Relaxed structures: LuVO4

Shear strain was applied to LuVO4 between [100] and [001]. The strain is the decrease of the right angle between them, in hundredths of a radian. Only the atoms relaxed in the strained cells.

LuVO4 (I41/a), +1.5% shear strain between [100] and [001], relaxed in r2SCAN:
{"group": "P-1", "cell": {"a": 4.97, "b": 4.97, "c": 6.492, "alpha": 111.72, "beta": 112.51, "gamma": 90.0}, "sites": [["Lu", "2i", 0.1257, 0.8748, 0.25], ["O", "2i", 0.1441, 0.2882, 0.5882], ["O", "2i", 0.1996, 0.8562, 0.9118], ["O", "2i", 0.2878, 0.4438, 0.0871], ["O", "2i", 0.4441, 0.7997, 0.5873], ["V", "2i", 0.3735, 0.624, 0.7501]]}

LuVO4 (I41/a), +1.5% shear strain between [100] and [001], relaxed in PBEsol:
{"group": "P-1", "cell": {"a": 4.954, "b": 4.954, "c": 6.464, "alpha": 111.75, "beta": 112.53, "gamma": 90.0}, "sites": [["Lu", "2i", 0.1257, 0.8748, 0.25], ["O", "2i", 0.1432, 0.2868, 0.587], ["O", "2i", 0.1993, 0.8571, 0.9128], ["O", "2i", 0.2865, 0.4437, 0.086], ["O", "2i", 0.4442, 0.8, 0.5864], ["V", "2i", 0.3735, 0.6239, 0.7501]]}

LuVO4 (I41/a), +3% shear strain between [100] and [001], relaxed in r2SCAN:
{"group": "P-1", "cell": {"a": 4.97, "b": 4.97, "c": 6.461, "alpha": 111.05, "beta": 112.62, "gamma": 90.0}, "sites": [["Lu", "2i", 0.1264, 0.8746, 0.2499], ["O", "2i", 0.1447, 0.2887, 0.5888], ["O", "2i", 0.1991, 0.8563, 0.9113], ["O", "2i", 0.2878, 0.4436, 0.0864], ["O", "2i", 0.4442, 0.7995, 0.587], ["V", "2i", 0.3722, 0.6232, 0.7503]]}

LuVO4 (I41/a), +3% shear strain between [100] and [001], relaxed in PBEsol:
{"group": "P-1", "cell": {"a": 4.954, "b": 4.954, "c": 6.433, "alpha": 111.07, "beta": 112.65, "gamma": 90.0}, "sites": [["Lu", "2i", 0.1263, 0.8746, 0.2499], ["O", "2i", 0.1437, 0.2871, 0.5875], ["O", "2i", 0.1987, 0.8571, 0.9122], ["O", "2i", 0.2865, 0.4436, 0.0852], ["O", "2i", 0.4444, 0.7997, 0.5862], ["V", "2i", 0.3721, 0.623, 0.7504]]}

LuVO4 (I41/a), +4.5% shear strain between [100] and [001], relaxed in r2SCAN:
{"group": "P-1", "cell": {"a": 4.97, "b": 4.971, "c": 6.43, "alpha": 110.37, "beta": 112.73, "gamma": 90.0}, "sites": [["Lu", "2i", 0.1271, 0.8743, 0.2498], ["O", "2i", 0.1452, 0.2893, 0.5894], ["O", "2i", 0.1986, 0.8565, 0.9109], ["O", "2i", 0.2878, 0.4436, 0.0856], ["O", "2i", 0.4444, 0.7993, 0.5868], ["V", "2i", 0.3708, 0.6224, 0.7507]]}

LuVO4 (I41/a), +4.5% shear strain between [100] and [001], relaxed in PBEsol:
{"group": "P-1", "cell": {"a": 4.954, "b": 4.955, "c": 6.402, "alpha": 110.4, "beta": 112.76, "gamma": 90.0}, "sites": [["Lu", "2i", 0.127, 0.8743, 0.2498], ["O", "2i", 0.1443, 0.2876, 0.5881], ["O", "2i", 0.1982, 0.8573, 0.9118], ["O", "2i", 0.2864, 0.4437, 0.0842], ["O", "2i", 0.4447, 0.7995, 0.5861], ["V", "2i", 0.3708, 0.6221, 0.7508]]}
